Relaxed structures: HfRuSb

Films of HfRuSb with (110) faces were cut to different thicknesses. Each has the bulk's composition, and bare surfaces. The in-plane lattice was held at the bulk's, and all atoms relaxed.

HfRuSb (F-43m), relaxed in r2SCAN+SOC:
{"group": "F-43m", "cell": {"a": 6.282}, "sites": [["Hf", "4a", 0, 0, 0], ["Ru", "4c", 0.25, 0.25, 0.25], ["Sb", "4b", 0, 0, 0.5]]}

The (110) surface of HfRuSb (F-43m), 4.4 Å film, relaxed in r2SCAN:
6
Lattice="6.2836 0 0 0 4.4432 0 0 0 15.2073" pbc="T T F"
Sb 0.013 2.222 6.373
Ru 4.75 0 6.628
Hf 3.091 2.222 6.699
Hf 6.233 0 8.509
Ru 1.608 2.222 8.579
Sb 3.155 0 8.835

The (110) surface of HfRuSb (F-43m), 4.4 Å film, relaxed in PBEsol:
6
Lattice="6.2471 0 0 0 4.4174 0 0 0 15.2073" pbc="T T F"
Sb 0.014 2.209 6.375
Ru 4.717 0 6.639
Hf 3.077 2.209 6.684
Hf 6.201 0 8.524
Ru 1.594 2.209 8.569
Sb 3.138 0 8.833

The (110) surface of HfRuSb (F-43m), 4.4 Å film, relaxed in r2SCAN+SOC:
6
Lattice="6.2822 0 0 0 4.4422 0 0 0 15.2073" pbc="T T F"
Sb 0.017 2.221 6.37
Ru 4.742 0 6.625
Hf 3.094 2.221 6.702
Hf 6.235 0 8.505
Ru 1.601 2.221 8.582
Sb 3.158 0 8.838

The (110) surface of HfRuSb (F-43m), 8.8 Å film, relaxed in r2SCAN:
12
Lattice="6.2836 0 0 0 4.4432 0 0 0 19.6219" pbc="T T F"
Sb 6.265 2.222 6.439
Ru 4.729 0 6.593
Hf 3.187 2.222 6.633
Ru 1.586 2.222 8.626
Hf 6.231 0 8.687
Sb 3.135 0 8.759
Hf 3.089 2.222 10.935
Sb 6.277 2.222 10.863
Ru 4.728 0 10.996
Hf 0.045 0 12.989
Ru 1.588 2.222 13.029
Sb 3.123 0 13.183

The (110) surface of HfRuSb (F-43m), 8.8 Å film, relaxed in PBEsol:
12
Lattice="6.2471 0 0 0 4.4174 0 0 0 19.6219" pbc="T T F"
Sb 6.228 2.209 6.461
Ru 4.697 0 6.613
Hf 3.167 2.209 6.638
Ru 1.579 2.209 8.632
Hf 6.2 0 8.694
Sb 3.118 0 8.769
Hf 3.076 2.209 10.928
Sb 6.242 2.209 10.853
Ru 4.702 0 10.99
Hf 0.044 0 12.984
Ru 1.573 2.209 13.009
Sb 3.104 0 13.16

The (110) surface of HfRuSb (F-43m), 8.8 Å film, relaxed in r2SCAN+SOC:
12
Lattice="6.2822 0 0 0 4.4422 0 0 0 19.6219" pbc="T T F"
Sb 6.271 2.221 6.437
Ru 4.724 0 6.588
Hf 3.19 2.221 6.638
Ru 1.584 2.221 8.629
Hf 6.228 0 8.684
Sb 3.133 0 8.759
Hf 3.086 2.221 10.938
Sb 6.274 2.221 10.863
Ru 4.725 0 10.993
Hf 0.048 0 12.984
Ru 1.583 2.221 13.033
Sb 3.13 0 13.185

The (110) surface of HfRuSb (F-43m), 13.2 Å film, relaxed in r2SCAN:
18
Lattice="6.2836 0 0 0 4.4432 0 0 0 24.0365" pbc="T T F"
Sb 6.249 2.222 6.435
Ru 4.707 0 6.556
Hf 3.185 2.222 6.633
Ru 1.582 2.222 8.578
Hf 6.218 0 8.666
Sb 3.13 0 8.762
Ru 4.733 0 10.911
Sb 0.02 2.222 10.922
Hf 3.163 2.222 10.907
Hf 0.022 0 13.129
Sb 3.162 0 13.115
Ru 1.592 2.222 13.125
Sb 6.272 2.222 15.275
Hf 3.076 2.222 15.37
Ru 4.724 0 15.459
Hf 0.043 0 17.403
Ru 1.565 2.222 17.48
Sb 3.108 0 17.602

The (110) surface of HfRuSb (F-43m), 13.2 Å film, relaxed in PBEsol:
18
Lattice="6.2471 0 0 0 4.4174 0 0 0 24.0365" pbc="T T F"
Sb 6.212 2.209 6.47
Ru 4.678 0 6.591
Hf 3.161 2.209 6.648
Ru 1.575 2.209 8.607
Hf 6.188 0 8.688
Sb 3.113 0 8.78
Ru 4.705 0 10.922
Sb 0.021 2.209 10.921
Hf 3.145 2.209 10.917
Hf 0.022 0 13.12
Sb 3.144 0 13.116
Ru 1.581 2.209 13.115
Hf 3.064 2.209 15.348
Sb 6.236 2.209 15.257
Ru 4.699 0 15.43
Hf 0.038 0 17.388
Ru 1.554 2.209 17.446
Sb 3.089 0 17.566

The (110) surface of HfRuSb (F-43m), 13.2 Å film, relaxed in r2SCAN+SOC:
18
Lattice="6.2822 0 0 0 4.4422 0 0 0 24.0365" pbc="T T F"
Sb 6.254 2.221 6.434
Ru 4.704 0 6.553
Hf 3.187 2.221 6.638
Ru 1.58 2.221 8.584
Hf 6.215 0 8.665
Sb 3.128 0 8.761
Ru 4.731 0 10.911
Sb 0.021 2.221 10.921
Hf 3.163 2.221 10.907
Hf 0.022 0 13.129
Sb 3.162 0 13.115
Ru 1.59 2.221 13.125
Sb 6.269 2.221 15.275
Hf 3.074 2.221 15.372
Ru 4.721 0 15.453
Hf 0.045 0 17.399
Ru 1.563 2.221 17.484
Sb 3.112 0 17.603

The (110) surface of HfRuSb (F-43m), 17.7 Å film, relaxed in r2SCAN:
24
Lattice="6.2836 0 0 0 4.4432 0 0 0 28.4511" pbc="T T F"
Sb 6.241 2.222 6.406
Ru 4.693 0 6.533
Hf 3.166 2.222 6.615
Hf 6.201 0 8.641
Ru 1.569 2.222 8.563
Sb 3.114 0 8.739
Ru 4.731 0 10.879
Sb 0.012 2.222 10.91
Hf 3.16 2.222 10.888
Hf 0.035 0 13.119
Sb 3.181 0 13.117
Ru 1.6 2.222 13.093
Sb 0.039 2.222 15.334
Hf 3.177 2.222 15.332
Ru 4.741 0 15.358
Sb 3.154 0 17.541
Hf 0.018 0 17.563
Ru 1.589 2.222 17.572
Sb 6.255 2.222 19.712
Hf 3.059 2.222 19.81
Ru 4.71 0 19.889
Hf 0.024 0 21.836
Ru 1.551 2.222 21.918
Sb 3.099 0 22.045

The (110) surface of HfRuSb (F-43m), 17.7 Å film, relaxed in PBEsol:
24
Lattice="6.2471 0 0 0 4.4174 0 0 0 28.4511" pbc="T T F"
Sb 6.206 2.209 6.455
Ru 4.667 0 6.582
Hf 3.147 2.209 6.644
Ru 1.562 2.209 8.604
Hf 6.173 0 8.678
Sb 3.098 0 8.77
Ru 4.701 0 10.905
Sb 0.014 2.209 10.922
Hf 3.139 2.209 10.909
Hf 0.031 0 13.124
Sb 3.158 0 13.123
Ru 1.586 2.209 13.103
Ru 4.71 0 15.348
Sb 0.034 2.209 15.328
Hf 3.155 2.209 15.327
Hf 0.016 0 17.542
Sb 3.137 0 17.529
Ru 1.578 2.209 17.546
Sb 6.221 2.209 19.681
Ru 4.686 0 19.847
Hf 3.049 2.209 19.773
Hf 0.023 0 21.807
Ru 1.543 2.209 21.869
Sb 3.083 0 21.996

The (110) surface of HfRuSb (F-43m), 17.7 Å film, relaxed in r2SCAN+SOC:
24
Lattice="6.2822 0 0 0 4.4422 0 0 0 28.4511" pbc="T T F"
Sb 6.244 2.221 6.407
Ru 4.69 0 6.532
Hf 3.168 2.221 6.62
Hf 6.199 0 8.641
Ru 1.567 2.221 8.569
Sb 3.112 0 8.74
Ru 4.729 0 10.88
Sb 0.013 2.221 10.91
Hf 3.158 2.221 10.889
Hf 0.035 0 13.119
Sb 3.18 0 13.117
Ru 1.598 2.221 13.095
Sb 0.039 2.221 15.334
Hf 3.176 2.221 15.332
Ru 4.739 0 15.356
Sb 3.154 0 17.541
Hf 0.017 0 17.562
Ru 1.588 2.221 17.571
Sb 6.253 2.221 19.711
Hf 3.058 2.221 19.81
Ru 4.708 0 19.883
Hf 0.027 0 21.831
Ru 1.549 2.221 21.919
Sb 3.103 0 22.044
